Relaxed structures: NbWMo2S8

In NbWMo2S8, one S atom in 24 (site 5 of 8) was replaced by P or As. All runs used one cell of 36 atoms, in which the atoms and the lattice relaxed.

NbWMo2S8 (P1), relaxed in r2SCAN+D3(BJ):
36
Lattice="-7.0855 3.2228 -0.2617 7.0847 6.444 0.2624 1.5814 -3.2231 -9.4487" pbc="T T T"
Mo -5.486 0 -9.708
S -0.188 -1.612 -9.483
S -0.188 1.61 -9.483
S -0.189 4.832 -9.483
Mo 1.599 -0.001 -9.446
Mo 1.599 3.221 -9.446
S -3.245 0 -8.871
S 3.84 -0.001 -8.609
S 3.84 3.222 -8.609
Mo -4.135 1.611 -7.323
S 1.166 -0.001 -7.094
Mo 2.95 1.61 -7.062
S 1.166 3.221 -7.094
Mo 2.95 4.833 -7.061
S 1.166 6.444 -7.094
S -1.87 1.611 -6.486
S 5.215 1.611 -6.224
S 5.215 4.833 -6.224
S -4.586 1.611 -4.952
Nb -2.761 0 -4.887
Nb -2.761 3.222 -4.887
S 2.499 1.61 -4.69
S 2.499 4.833 -4.689
Nb 4.324 3.221 -4.625
S -0.468 0 -3.952
S -0.468 3.222 -3.951
S -0.469 6.445 -3.951
W -1.343 1.611 -2.388
S -3.134 3.222 -2.44
W -1.344 4.833 -2.387
S 3.952 3.221 -2.178
S 3.951 6.444 -2.178
W 5.742 4.833 -2.126
S 0.903 1.611 -1.554
S 0.902 4.833 -1.554
S 0.902 8.056 -1.553

NbWMo2S8 (P1), relaxed in PBE+D3(BJ):
36
Lattice="-6.9423 3.2021 -0.3125 6.9414 6.4022 0.3134 1.4776 -3.2024 -9.3385" pbc="T T T"
Mo -5.447 0 -9.648
S -0.3 -1.602 -9.361
S -0.3 1.6 -9.361
Mo 1.495 -0.001 -9.335
Mo 1.494 3.2 -9.335
S 6.642 1.599 -9.048
S -3.201 0 -8.824
S 3.741 -0.001 -8.511
S 3.741 3.201 -8.511
Mo -4.103 1.6 -7.275
S 1.048 -0.001 -6.987
Mo 2.839 1.6 -6.963
S 1.048 3.2 -6.986
Mo 2.838 4.801 -6.962
S 1.047 6.402 -6.986
S -1.834 1.601 -6.456
S -1.834 4.802 -6.456
S 5.108 4.802 -6.143
Nb -2.741 0 -4.855
S -4.574 1.6 -4.909
Nb -2.741 3.201 -4.855
S 2.368 1.6 -4.597
S 2.368 4.801 -4.596
Nb 4.201 3.201 -4.542
S -0.446 0 -3.944
S -0.446 3.201 -3.944
S -0.447 6.403 -3.943
W -1.337 1.601 -2.376
S -3.138 3.201 -2.42
W -1.337 4.802 -2.376
S 3.804 3.201 -2.107
W 5.605 4.801 -2.063
S 3.804 6.402 -2.106
S 0.917 1.601 -1.554
S 0.917 4.802 -1.554
S 0.917 8.004 -1.554

P substituting for S (site 5 of 8) in NbWMo2S8 (P1), 1 in 24, relaxed in r2SCAN+D3(BJ):
36
Lattice="-7.0468 3.2248 -0.2903 7.0493 6.455 0.2895 1.5336 -3.2255 -9.4304" pbc="T T T"
S -0.243 -1.593 -9.466
S -0.244 1.608 -9.472
S -0.233 4.83 -9.46
P -3.243 0 -8.89
S 3.791 0.007 -8.597
S 3.793 3.219 -8.597
Mo -4.126 1.618 -7.337
S 1.123 0.002 -7.086
S 1.126 3.226 -7.086
S 1.143 6.455 -7.083
Mo 2.904 1.613 -7.044
Mo 2.925 4.837 -7.048
S -1.865 1.625 -6.484
S 5.17 1.607 -6.204
S 5.181 4.837 -6.19
Nb -2.763 0.011 -4.893
S -4.587 1.61 -4.948
Nb -2.769 3.232 -4.876
S 2.447 1.615 -4.669
S 2.472 4.844 -4.662
Nb 4.281 3.211 -4.601
S -0.478 3.227 -3.953
S -0.476 6.456 -3.952
S -0.477 -0.003 -3.945
W -1.353 1.62 -2.383
S -3.145 3.227 -2.423
W -1.356 4.84 -2.393
S 3.908 3.233 -2.152
S 3.917 6.45 -2.153
W 5.706 4.836 -2.086
S 0.897 1.618 -1.561
S 0.895 4.839 -1.568
S 0.905 8.061 -1.555
Mo -7.032 3.226 -0.296
Mo 0.015 3.234 -0.007
Mo 0.016 6.444 -0.005

P substituting for S (site 5 of 8) in NbWMo2S8 (P1), 1 in 24, relaxed in PBE+D3(BJ):
36
Lattice="-6.8967 3.2024 -0.3484 6.899 6.4097 0.3478 1.4179 -3.2031 -9.3046" pbc="T T T"
S -0.37 -1.58 -9.327
S -0.371 1.593 -9.33
S 6.539 1.596 -8.975
P -3.188 -0.001 -8.851
S 3.682 0.005 -8.484
S 3.682 3.199 -8.486
Mo -4.099 1.608 -7.284
S 0.994 0.002 -6.96
S 0.997 3.203 -6.961
S 1.018 6.411 -6.963
Mo 2.782 1.602 -6.931
Mo 2.801 4.802 -6.936
S -1.836 1.613 -6.452
S -1.845 4.798 -6.457
S 5.063 4.804 -6.104
Nb -2.744 0.005 -4.855
S -4.575 1.597 -4.903
Nb -2.754 3.207 -4.841
S 2.312 1.605 -4.562
S 2.329 4.81 -4.559
Nb 4.15 3.196 -4.505
S -0.456 -0.002 -3.937
S -0.459 3.204 -3.941
S -0.455 6.409 -3.943
W -1.348 1.607 -2.369
S -3.148 3.205 -2.39
W -1.35 4.806 -2.376
S 3.752 3.209 -2.07
S 3.759 6.406 -2.072
W 5.558 4.803 -2.019
S 0.91 1.605 -1.559
S 0.908 4.806 -1.564
S 0.916 8.007 -1.554
Mo -6.883 3.204 -0.354
Mo 0.014 3.21 -0.004
Mo 0.012 6.401 -0.002

As substituting for S (site 5 of 8) in NbWMo2S8 (P1), 1 in 24, relaxed in r2SCAN+D3(BJ):
36
Lattice="-7.0559 3.227 -0.2851 7.0586 6.4599 0.2844 1.543 -3.2278 -9.4451" pbc="T T T"
S -0.233 -1.599 -9.482
S -0.233 1.613 -9.486
S -0.228 4.835 -9.475
As -3.102 -0.001 -8.972
S 3.796 0.01 -8.604
S 3.799 3.22 -8.605
Mo -4.132 1.635 -7.333
S 1.124 0.005 -7.094
Mo 2.907 1.615 -7.052
S 1.128 3.227 -7.096
S 1.175 6.459 -7.109
Mo 2.93 4.824 -7.047
S -1.872 1.626 -6.486
S 5.175 1.61 -6.21
S 5.186 4.838 -6.196
S -4.594 1.615 -4.95
Nb -2.773 0.009 -4.897
Nb -2.775 3.235 -4.883
S 2.453 1.616 -4.675
S 2.473 4.843 -4.669
Nb 4.285 3.215 -4.606
S -0.48 3.229 -3.954
S -0.48 6.46 -3.952
S -0.486 -0.004 -3.949
W -1.357 1.622 -2.383
S -3.144 3.23 -2.43
W -1.358 4.843 -2.391
S 3.913 3.236 -2.157
S 3.92 6.454 -2.161
W 5.71 4.839 -2.092
S 0.893 1.621 -1.562
S 0.892 4.842 -1.564
S 0.901 8.066 -1.558
Mo 0.008 -0.001 -0.017
Mo 0.01 3.235 -0.004
Mo 0.014 6.452 -0.003

As substituting for S (site 5 of 8) in NbWMo2S8 (P1), 1 in 24, relaxed in PBE+D3(BJ):
36
Lattice="-6.9078 3.2055 -0.3421 6.9101 6.416 0.3416 1.4293 -3.2063 -9.3197" pbc="T T T"
S -0.358 -1.587 -9.345
S -0.357 1.599 -9.346
S 6.557 1.599 -8.996
As -3.05 -0.002 -8.927
S 3.689 0.009 -8.492
S 3.69 3.199 -8.493
Mo -4.107 1.625 -7.279
S 0.996 0.004 -6.97
S 0.999 3.205 -6.971
S 1.047 6.415 -6.987
Mo 2.786 1.604 -6.939
Mo 2.807 4.79 -6.935
S -1.842 1.614 -6.453
S -1.849 4.805 -6.457
S 5.069 4.805 -6.108
Nb -2.753 0.004 -4.858
S -4.582 1.603 -4.904
Nb -2.758 3.211 -4.847
S 2.319 1.607 -4.569
S 2.332 4.81 -4.565
Nb 4.157 3.199 -4.509
S -0.464 -0.003 -3.941
S -0.461 3.208 -3.943
S -0.458 6.416 -3.944
W -1.351 1.609 -2.372
S -3.146 3.209 -2.399
W -1.351 4.811 -2.377
S 3.759 3.211 -2.075
S 3.765 6.412 -2.081
W 5.564 4.806 -2.027
S 0.906 1.608 -1.56
S 0.906 4.811 -1.56
S 0.912 8.013 -1.557
Mo 0.006 -0.001 -0.015
Mo 0.01 3.212 -0.001
Mo 0.011 6.411 0.001
